Relaxed structures: LiFeF6

Shear strain was applied to LiFeF6 between [0001] and [11-20]. The strain is the decrease of the right angle between them, in hundredths of a radian. Only the atoms relaxed in the strained cells.

LiFeF6 (R-3), spin-polarized, relaxed in PBEsol0 (our DFT code):
{"group": "R-3", "cell": {"a": 4.986, "c": 12.979}, "sites": [["F", "18f", 0.0304, 0.6207, 0.2435], ["Fe", "3b", 0, 0, 0.5], ["Li", "3a", 0, 0, 0]]}

LiFeF6 (R-3), spin-polarized, relaxed in LDA+U (SIESTA) (doubtful: it relaxed to a cell whose proportions differ from the given one's by over 8%):
{"group": "R-3", "cell": {"a": 4.586, "c": 12.794}, "sites": [["F", "18f", 0.0067, 0.3145, 0.4209], ["Fe", "3b", 0, 0, 0.5], ["Li", "3a", 0, 0, 0]]}

LiFeF6 (R-3), +1.8% shear strain between [0001] and [11-20], spin-polarized, relaxed in HSE06 (our DFT code):
{"group": "P-1", "cell": {"a": 5.103, "b": 5.103, "c": 5.235, "alpha": 89.57, "beta": 61.32, "gamma": 60.0}, "sites": [["F", "2i", 0.093, 0.1789, 0.2736], ["F", "2i", 0.0937, 0.2744, 0.7329], ["F", "2i", 0.4525, 0.3683, 0.2705], ["Fe", "1g", 0, 0.5, 0.5], ["Li", "1a", 0, 0, 0]]}

LiFeF6 (R-3), +1.8% shear strain between [0001] and [11-20], spin-polarized, relaxed in PBEsol (our DFT code):
{"group": "P-1", "cell": {"a": 5.011, "b": 5.011, "c": 5.196, "alpha": 89.57, "beta": 61.67, "gamma": 60.0}, "sites": [["F", "2i", 0.1084, 0.2731, 0.7351], ["F", "2i", 0.1085, 0.162, 0.2714], ["F", "2i", 0.4563, 0.3814, 0.2682], ["Fe", "1g", 0, 0.5, 0.5], ["Li", "1a", 0, 0, 0]]}

LiFeF6 (R-3), +1.8% shear strain between [0001] and [11-20], spin-polarized, relaxed in r2SCAN (our DFT code):
{"group": "P-1", "cell": {"a": 4.884, "b": 4.884, "c": 5.152, "alpha": 89.57, "beta": 62.2, "gamma": 60.0}, "sites": [["F", "2i", 0.1236, 0.147, 0.2702], ["F", "2i", 0.1238, 0.2715, 0.7348], ["F", "2i", 0.4573, 0.3961, 0.2681], ["Fe", "1g", 0, 0.5, 0.5], ["Li", "1a", 0, 0, 0]]}

LiFeF6 (R-3), +1.8% shear strain between [0001] and [11-20], spin-polarized, relaxed in PBEsol0 (our DFT code):
{"group": "P-1", "cell": {"a": 4.987, "b": 4.987, "c": 5.16, "alpha": 89.57, "beta": 61.59, "gamma": 60.0}, "sites": [["F", "2i", 0.103, 0.1681, 0.273], ["F", "2i", 0.1038, 0.274, 0.7337], ["F", "2i", 0.454, 0.3776, 0.2696], ["Fe", "1g", 0, 0.5, 0.5], ["Li", "1a", 0, 0, 0]]}

LiFeF6 (R-3), +3.6% shear strain between [0001] and [11-20], spin-polarized, relaxed in HSE06 (our DFT code):
{"group": "P-1", "cell": {"a": 5.104, "b": 5.104, "c": 5.197, "alpha": 89.14, "beta": 61.58, "gamma": 60.01}, "sites": [["F", "2i", 0.0894, 0.1803, 0.2765], ["F", "2i", 0.0944, 0.2744, 0.7361], ["F", "2i", 0.4496, 0.3695, 0.2708], ["Fe", "1g", 0, 0.5, 0.5], ["Li", "1a", 0, 0, 0]]}

LiFeF6 (R-3), +3.6% shear strain between [0001] and [11-20], spin-polarized, relaxed in PBEsol (our DFT code):
{"group": "P-1", "cell": {"a": 5.011, "b": 5.011, "c": 5.159, "alpha": 61.93, "beta": 89.13, "gamma": 60.01}, "sites": [["F", "2i", 0.1636, 0.1046, 0.2745], ["F", "2i", 0.2731, 0.1092, 0.7383], ["F", "2i", 0.3823, 0.4536, 0.2682], ["Fe", "1f", 0.5, 0, 0.5], ["Li", "1a", 0, 0, 0]]}

LiFeF6 (R-3), +3.6% shear strain between [0001] and [11-20], spin-polarized, relaxed in r2SCAN (our DFT code):
{"group": "P-1", "cell": {"a": 4.884, "b": 4.884, "c": 5.115, "alpha": 89.13, "beta": 62.47, "gamma": 60.01}, "sites": [["F", "2i", 0.1201, 0.149, 0.2725], ["F", "2i", 0.125, 0.2707, 0.7373], ["F", "2i", 0.4546, 0.3972, 0.2684], ["Fe", "1g", 0, 0.5, 0.5], ["Li", "1a", 0, 0, 0]]}

LiFeF6 (R-3), +3.6% shear strain between [0001] and [11-20], spin-polarized, relaxed in PBEsol0 (our DFT code):
{"group": "P-1", "cell": {"a": 4.987, "b": 4.987, "c": 5.122, "alpha": 89.13, "beta": 61.86, "gamma": 60.01}, "sites": [["F", "2i", 0.0989, 0.1697, 0.2763], ["F", "2i", 0.1048, 0.2739, 0.7368], ["F", "2i", 0.4512, 0.3784, 0.2695], ["Fe", "1g", 0, 0.5, 0.5], ["Li", "1a", 0, 0, 0]]}

LiFeF6 (R-3), +5.4% shear strain between [0001] and [11-20], spin-polarized, relaxed in HSE06 (our DFT code):
{"group": "P-1", "cell": {"a": 5.104, "b": 5.104, "c": 5.159, "alpha": 88.7, "beta": 61.84, "gamma": 60.02}, "sites": [["F", "2i", 0.0856, 0.1816, 0.2797], ["F", "2i", 0.0954, 0.2744, 0.7393], ["F", "2i", 0.4468, 0.3708, 0.2709], ["Fe", "1g", 0, 0.5, 0.5], ["Li", "1a", 0, 0, 0]]}

LiFeF6 (R-3), +5.4% shear strain between [0001] and [11-20], spin-polarized, relaxed in PBEsol (our DFT code):
{"group": "P-1", "cell": {"a": 5.011, "b": 5.011, "c": 5.122, "alpha": 88.69, "beta": 62.2, "gamma": 60.02}, "sites": [["F", "2i", 0.1006, 0.1651, 0.2778], ["F", "2i", 0.1103, 0.2731, 0.7415], ["F", "2i", 0.4508, 0.3834, 0.2682], ["Fe", "1g", 0, 0.5, 0.5], ["Li", "1a", 0, 0, 0]]}

LiFeF6 (R-3), +5.4% shear strain between [0001] and [11-20], spin-polarized, relaxed in r2SCAN (our DFT code):
{"group": "P-1", "cell": {"a": 4.885, "b": 4.885, "c": 5.078, "alpha": 88.68, "beta": 62.75, "gamma": 60.02}, "sites": [["F", "2i", 0.117, 0.1506, 0.2749], ["F", "2i", 0.1263, 0.2702, 0.74], ["F", "2i", 0.4518, 0.3988, 0.2688], ["Fe", "1g", 0, 0.5, 0.5], ["Li", "1a", 0, 0, 0]]}

LiFeF6 (R-3), +5.4% shear strain between [0001] and [11-20], spin-polarized, relaxed in PBEsol0 (our DFT code):
{"group": "P-1", "cell": {"a": 4.987, "b": 4.987, "c": 5.085, "alpha": 88.69, "beta": 62.13, "gamma": 60.02}, "sites": [["F", "2i", 0.0952, 0.1712, 0.2792], ["F", "2i", 0.1059, 0.2736, 0.7397], ["F", "2i", 0.4484, 0.3798, 0.2696], ["Fe", "1g", 0, 0.5, 0.5], ["Li", "1a", 0, 0, 0]]}

LiFeF6 (R-3), +5.4% shear strain between [0001] and [11-20], spin-polarized, relaxed in LDA+U (SIESTA) (doubtful: it relaxed to a cell whose proportions differ from the given one's by over 8%):
{"group": "P-1", "cell": {"a": 4.586, "b": 4.586, "c": 4.915, "alpha": 88.67, "beta": 63.7, "gamma": 60.02}, "sites": [["F", "2i", 0.1566, 0.1128, 0.268], ["F", "2i", 0.1614, 0.2678, 0.7438], ["F", "2i", 0.4585, 0.4311, 0.2638], ["Fe", "1g", 0, 0.5, 0.5], ["Li", "1a", 0, 0, 0]]}
